Relaxed structures: Co7Pd2Ni5

The amount of Al in Co7Pd2Ni5 was varied, by putting it in place of one Co atom (site 6 of 7) in cells of 42 and 14 atoms. In each cell the atoms and the lattice relaxed.

Al substituting for Co (site 6 of 7) in Co7Pd2Ni5 (P3m1), 4.76% Al, spin-polarized, relaxed in PBEsol:
{"group": "P31m", "cell": {"a": 4.367, "c": 28.416}, "sites": [["Al", "1a", 0, 0, 0.7411], ["Co", "1a", 0, 0, 0.4648], ["Co", "1a", 0, 0, 0.603], ["Co", "2b", "1/3", "2/3", 0.4651], ["Co", "2b", "1/3", "2/3", 0.6027], ["Co", "2b", "1/3", "2/3", 0.7422], ["Co", "3c", 0, 0.333, 0.5341], ["Co", "3c", 0, 0.3335, 0.3968], ["Co", "3c", 0, 0.3362, 0.8119], ["Co", "3c", 0, 0.3383, 0.671], ["Ni", "1a", 0, 0, 0.0346], ["Ni", "1a", 0, 0, 0.1895], ["Ni", "1a", 0, 0, 0.328], ["Ni", "2b", "1/3", "2/3", 0.0344], ["Ni", "2b", "1/3", "2/3", 0.1894], ["Ni", "2b", "1/3", "2/3", 0.328], ["Ni", "3c", 0, 0.3331, 0.9662], ["Ni", "3c", 0, 0.3335, 0.2582], ["Pd", "1a", 0, 0, 0.888], ["Pd", "2b", "1/3", "2/3", 0.8887], ["Pd", "3c", 0, 0.3333, 0.112]]}

Al substituting for Co (site 6 of 7) in Co7Pd2Ni5 (P3m1), 14.3% Al, spin-polarized, relaxed in PBEsol:
14
Lattice="2.5487 0 0 -1.2744 2.2072 0 0 0 28.1327" pbc="T T T"
Ni 1.274 0.736 0.962
Pd 0 0 3.143
Ni 1.274 0.736 5.321
Ni 0 0 7.256
Ni 1.274 0.736 9.227
Co 0 0 11.166
Co 1.274 0.736 13.087
Co 0 0 15.046
Co 1.274 0.736 16.975
Co 0 0 18.896
Al 1.274 0.736 20.868
Co 0 0 22.828
Pd 1.274 0.736 24.981
Ni 0 0 27.172
